Relaxed structures: MgPt2Ni

One point defect at a time was put into MgPt2Ni: Mg vacancy; Ni vacancy; O interstitial. The perfect cell has 32 atoms. Its lattice was held, and the atoms relaxed.

MgPt2Ni (P4/mmm), spin-polarized, relaxed in r2SCAN:
{"group": "P4/mmm", "cell": {"a": 3.939, "c": 3.641}, "sites": [["Mg", "1a", 0, 0, 0], ["Ni", "1c", 0.5, 0.5, 0], ["Pt", "2e", 0, 0.5, 0.5]]}

MgPt2Ni (P4/mmm), spin-polarized, relaxed in PBEsol:
{"group": "P4/mmm", "cell": {"a": 3.895, "c": 3.664}, "sites": [["Mg", "1a", 0, 0, 0], ["Ni", "1c", 0.5, 0.5, 0], ["Pt", "2e", 0, 0.5, 0.5]]}

A neutral Mg vacancy in MgPt2Ni (P4/mmm), 32-atom cell, spin-polarized, relaxed in r2SCAN:
{"group": "I4/mmm", "cell": {"a": 7.878, "c": 14.566}, "sites": [["Mg", "2b", 0, 0, 0.5], ["Mg", "4c", 0, 0.5, 0], ["Mg", "4d", 0, 0.5, 0.25], ["Mg", "4e", 0, 0, 0.2507], ["Ni", "8f", 0.25, 0.25, 0.25], ["Ni", "8h", 0.2451, 0.2451, 0], ["Pt", "16n", 0, 0.2449, 0.1222], ["Pt", "16n", 0, 0.2505, 0.3757]]}

A neutral Mg vacancy in MgPt2Ni (P4/mmm), 32-atom cell, spin-polarized, relaxed in PBEsol:
{"group": "I4/mmm", "cell": {"a": 7.79, "c": 14.655}, "sites": [["Mg", "2b", 0, 0, 0.5], ["Mg", "4c", 0, 0.5, 0], ["Mg", "4d", 0, 0.5, 0.25], ["Mg", "4e", 0, 0, 0.2506], ["Ni", "8f", 0.25, 0.25, 0.25], ["Ni", "8h", 0.2452, 0.2452, 0], ["Pt", "16n", 0, 0.2444, 0.1216], ["Pt", "16n", 0, 0.2509, 0.3756]]}

A neutral Ni vacancy in MgPt2Ni (P4/mmm), 32-atom cell, spin-polarized, relaxed in r2SCAN:
{"group": "I4/mmm", "cell": {"a": 7.878, "c": 14.566}, "sites": [["Mg", "8f", 0.25, 0.25, 0.25], ["Mg", "8h", 0.2426, 0.2426, 0], ["Ni", "2b", 0, 0, 0.5], ["Ni", "4c", 0, 0.5, 0], ["Ni", "4d", 0, 0.5, 0.25], ["Ni", "4e", 0, 0, 0.251], ["Pt", "16n", 0, 0.2486, 0.1278], ["Pt", "16n", 0, 0.2502, 0.3768]]}

A neutral Ni vacancy in MgPt2Ni (P4/mmm), 32-atom cell, spin-polarized, relaxed in PBEsol:
{"group": "I4/mmm", "cell": {"a": 7.79, "c": 14.655}, "sites": [["Mg", "8f", 0.25, 0.25, 0.25], ["Mg", "8h", 0.2417, 0.2417, 0.5], ["Ni", "2a", 0, 0, 0], ["Ni", "4c", 0, 0.5, 0], ["Ni", "4d", 0, 0.5, 0.25], ["Ni", "4e", 0, 0, 0.2481], ["Pt", "16n", 0, 0.2485, 0.3718], ["Pt", "16n", 0, 0.2506, 0.1228]]}

A neutral O interstitial in MgPt2Ni (P4/mmm), 32-atom cell, spin-polarized, relaxed in r2SCAN:
{"group": "I4/mmm", "cell": {"a": 7.878, "c": 14.566}, "sites": [["Mg", "16m", 0.2467, 0.2467, 0.3732], ["Ni", "4e", 0, 0, 0.1304], ["Ni", "4e", 0, 0, 0.3736], ["Ni", "8g", 0, 0.5, 0.1269], ["O", "2a", 0, 0, 0], ["Pt", "8i", 0, 0.2699, 0], ["Pt", "8j", 0, 0.2451, 0.5], ["Pt", "16n", 0, 0.2504, 0.2494]]}

A neutral O interstitial in MgPt2Ni (P4/mmm), 32-atom cell, spin-polarized, relaxed in PBEsol:
{"group": "I4/mmm", "cell": {"a": 7.79, "c": 14.655}, "sites": [["Mg", "16m", 0.2465, 0.2465, 0.1266], ["Ni", "4e", 0, 0, 0.1267], ["Ni", "4e", 0, 0, 0.3719], ["Ni", "8g", 0, 0.5, 0.1273], ["O", "2b", 0, 0, 0.5], ["Pt", "8i", 0, 0.2448, 0], ["Pt", "8j", 0, 0.2704, 0.5], ["Pt", "16n", 0, 0.2501, 0.251]]}
